Relaxed structures: NiGe2

One point defect at a time was put into NiGe2: Ge-on-Ni antisite; C interstitial. The perfect cell has 24 atoms. Its lattice was held, and the atoms relaxed.

A neutral Ge-on-Ni antisite in NiGe2 (Fm-3m), 24-atom cell, relaxed in r2SCAN (VASP):
{"group": "Fm-3m", "cell": {"a": 11.357}, "sites": [["Ge", "4a", 0, 0, 0], ["Ge", "32f", 0.1238, 0.1238, 0.3762], ["Ge", "32f", 0.132, 0.132, 0.132], ["Ni", "4b", 0, 0, 0.5], ["Ni", "24d", 0, 0.25, 0.25]]}

A neutral Ge-on-Ni antisite in NiGe2 (Fm-3m), 24-atom cell, relaxed in PBEsol (GPAW):
{"group": "Fm-3m", "cell": {"a": 11.336}, "sites": [["Ge", "4a", 0, 0, 0], ["Ge", "32f", 0.1238, 0.1238, 0.3762], ["Ge", "32f", 0.1321, 0.1321, 0.1321], ["Ni", "4b", 0, 0, 0.5], ["Ni", "24d", 0, 0.25, 0.25]]}

A neutral C interstitial in NiGe2 (Fm-3m), 24-atom cell, relaxed in r2SCAN (VASP):
{"group": "Imm2", "cell": {"a": 8.031, "b": 11.357, "c": 8.031}, "sites": [["C", "2b", 0, 0.5, 0.3537], ["Ge", "4d", 0, 0.1195, 0.7557], ["Ge", "4d", 0, 0.1247, 0.2512], ["Ge", "4d", 0, 0.3512, 0.7687], ["Ge", "4d", 0, 0.3653, 0.2154], ["Ge", "8e", 0.2459, 0.1247, 0.5009], ["Ge", "8e", 0.246, 0.3764, 0.5149], ["Ni", "2a", 0, 0, 0.0043], ["Ni", "2a", 0, 0, 0.4983], ["Ni", "2b", 0, 0.5, 0.5781], ["Ni", "2b", 0, 0.5, 0.9713], ["Ni", "8e", 0.2445, 0.2572, 0.2623]]}

A neutral C interstitial in NiGe2 (Fm-3m), 24-atom cell, relaxed in PBEsol (GPAW):
{"group": "Imm2", "cell": {"a": 8.016, "b": 11.336, "c": 8.016}, "sites": [["C", "2b", 0, 0.5, 0.3622], ["Ge", "4d", 0, 0.1184, 0.7552], ["Ge", "4d", 0, 0.1253, 0.2494], ["Ge", "4d", 0, 0.3489, 0.7722], ["Ge", "4d", 0, 0.3668, 0.2152], ["Ge", "8e", 0.2444, 0.3765, 0.5135], ["Ge", "8e", 0.2445, 0.1249, 0.4998], ["Ni", "2a", 0, 0, 0.0041], ["Ni", "2a", 0, 0, 0.4962], ["Ni", "2b", 0, 0.5, 0.5864], ["Ni", "2b", 0, 0.5, 0.9706], ["Ni", "8e", 0.2445, 0.2582, 0.2609]]}
